Relaxed structures: SrIrZn2

Films of SrIrZn2 with (11-20) faces were cut to different thicknesses. Each has the bulk's composition, and bare surfaces. Indices refer to the conventional cell of the ordered crystal (R-3m). The in-plane lattice was held at the bulk's, and all atoms relaxed.

SrIrZn2 (R-3m), relaxed in PBEsol (VASP):
{"group": "R-3m", "cell": {"a": 4.305, "c": 15.737}, "sites": [["Ir", "3b", 0, 0, 0.5], ["Sr", "3a", 0, 0, 0], ["Zn", "6c", 0, 0, 0.1975]]}

The (11-20) surface of SrIrZn2 (R-3m), 4.3 Å film, relaxed in r2SCAN (VASP):
8
Lattice="7.2996 -0.0441 0 -2.1433 5.4766 0 0 0 15.149" pbc="T T F"
Zn 5.563 1.106 6.223
Zn -0.407 4.326 6.223
Sr 2.578 2.716 6.384
Ir 3.65 -0.022 7.197
Ir -1.072 2.738 7.952
Sr 0 0 8.765
Zn 4.315 1.566 8.926
Zn 0.841 3.867 8.926

The (11-20) surface of SrIrZn2 (R-3m), 4.3 Å film, relaxed in PBEsol (VASP):
8
Lattice="7.2271 -0.0056 0 -2.0935 5.4141 0 0 0 15.149" pbc="T T F"
Zn 5.535 1.08 6.218
Zn -0.402 4.328 6.218
Sr 2.567 2.704 6.399
Ir 3.614 -0.003 7.227
Ir -1.047 2.707 7.922
Sr 0 0 8.75
Zn 4.258 1.619 8.931
Zn 0.875 3.79 8.931

The (11-20) surface of SrIrZn2 (R-3m), 6.4 Å film, relaxed in r2SCAN (VASP):
12
Lattice="7.2996 -0.0441 0 -2.1433 5.4766 0 0 0 17.2981" pbc="T T F"
Zn 4.907 0.576 6.534
Sr 2.578 2.716 6.515
Zn 0.249 4.856 6.534
Ir -1.072 2.738 6.578
Sr 0 0 8.649
Ir 3.65 -0.022 8.649
Zn 5.003 2.164 8.649
Zn 0.153 3.269 8.649
Ir -1.072 2.738 10.72
Zn 4.907 0.576 10.764
Sr 2.578 2.716 10.783
Zn 0.249 4.856 10.764

The (11-20) surface of SrIrZn2 (R-3m), 6.4 Å film, relaxed in PBEsol (VASP):
12
Lattice="7.2271 -0.0056 0 -2.0935 5.4141 0 0 0 17.2981" pbc="T T F"
Zn 4.877 0.585 6.528
Sr 2.567 2.704 6.55
Zn 0.257 4.824 6.528
Ir -1.047 2.707 6.583
Sr 0 0 8.649
Ir 3.614 -0.003 8.649
Zn 4.953 2.178 8.649
Zn 0.181 3.231 8.649
Ir -1.047 2.707 10.715
Sr 2.567 2.704 10.748
Zn 4.877 0.585 10.77
Zn 0.257 4.824 10.77

The (11-20) surface of SrIrZn2 (R-3m), 8.6 Å film, relaxed in r2SCAN (VASP):
16
Lattice="7.2996 -0.0441 0 -2.1433 5.4766 0 0 0 19.4471" pbc="T T F"
Zn 4.925 0.623 6.382
Zn 0.231 4.809 6.382
Ir -1.072 2.738 6.712
Sr 2.578 2.716 6.677
Sr 0 0 8.427
Ir 3.65 -0.022 8.428
Zn 5.018 2.169 8.804
Zn 0.138 3.263 8.804
Zn 4.86 0.503 10.643
Zn 0.296 4.93 10.643
Ir -1.072 2.738 11.019
Sr 2.578 2.716 11.021
Ir 3.65 -0.022 12.735
Sr 0 0 12.77
Zn 4.952 2.049 13.065
Zn 0.204 3.384 13.065

The (11-20) surface of SrIrZn2 (R-3m), 8.6 Å film, relaxed in PBEsol (VASP):
16
Lattice="7.2271 -0.0056 0 -2.0935 5.4141 0 0 0 19.4471" pbc="T T F"
Zn 4.89 0.634 6.373
Zn 0.244 4.775 6.373
Ir -1.047 2.707 6.731
Sr 2.567 2.704 6.727
Sr 0 0 8.418
Ir 3.614 -0.003 8.422
Zn 4.967 2.189 8.817
Zn 0.167 3.22 8.817
Zn 4.827 0.51 10.63
Zn 0.307 4.899 10.63
Ir -1.047 2.707 11.025
Sr 2.567 2.704 11.029
Sr 0 0 12.72
Ir 3.614 -0.003 12.716
Zn 4.904 2.065 13.074
Zn 0.23 3.344 13.074
